Computed properties of WNbSi4 (P4/mmm)

This crystal was built from WMoSi4 (P4/mmm; itself made from WSi2 by substitution) by replacing Mo by Nb.

PBEsol: plane-wave DFT (GPAW), gave the structure
MACE-MPA-0: machine-learned potential, relaxed for itself

Computing times, on virtual CPUs of a shared server
Method | k-points | One run
PBEsol (GPAW) | 11×11×5 | 2.4 min on 2 CPUs
r2SCAN+rVV10 (VASP) | 11×11×5 | not given
MACE-MPA-0 | n/a | under 1 s on 1 CPU
One run is the wall time to compute the 6-atom cell from scratch, at fixed geometry with those k-points, plus any analysis of its bands, orbitals and charges, which differs between methods.

The plasma energy is the unscreened one, from the bands' slopes on the Fermi surface, which was sampled on a fine grid of its own, and not on the k-mesh. It is not the plasmon's energy, which is shifted by transitions between bands. Among metals that have been measured, Drude fits to optical data mostly come within 10% of such values for simple and noble metals. They are up to about 40% lower for transition metals and their compounds, and lower still for strongly correlated ones. The mean over directions is a root mean square, and can be far from the value in any one direction: here the values in the basal plane and along c differ by a factor of up to 1.9. Spin-orbit coupling can matter with W: in tests on metals with 5d elements, it lowered the plasma energy by 5% typically and 17% at most. The product ρλ of resistivity and mean free path follows from the Fermi surface alone, which was sampled on a fine grid of its own, and not on the k-mesh. It assumes one mean free path λ for all electrons, and gives neither ρ nor λ by itself. The smaller it is, the less resistivity a thin film's or wire's surfaces add. As a guide to real films it is rough: among metals that have been measured, fits to resistivity against thickness match it for some, and are larger for most, at times tenfold. The mean over directions is a harmonic one, and can be far from the value in any one direction: here the values in the basal plane and along c differ by a factor of up to 3.3. Spin-orbit coupling can matter with W: in tests on W and Pt, it raised ρλ by 10 to 25%.

Tetragonal, P4/mmm (No. 123), with a = 3.226 Å, c = 8.020 Å
Si 2g (0, 0, 0.336), 2h (1/2, 1/2, 0.171)
Nb 1a (0, 0, 0)
W 1d (1/2, 1/2, 1/2)

Property | Method and value
Formation energy (eV/atom) | PBEsol gives −0.509, MACE-MPA-0 gives −0.421
Volume per atom (Å³) | PBEsol gives 13.91, MACE-MPA-0 gives 14.04
Drude plasma energy (mean over directions), in eV | PBEsol gives 3.74
Resistivity times mean free path, ρλ (mean over directions), in 10⁻¹⁶ Ω m² | PBEsol gives 21.9

It has no band gap in PBEsol, and the states at the Fermi level are mainly Nb d and W d.

At 0 K, MACE-MPA-0 finds no imaginary vibration in a supercell of 24 atoms.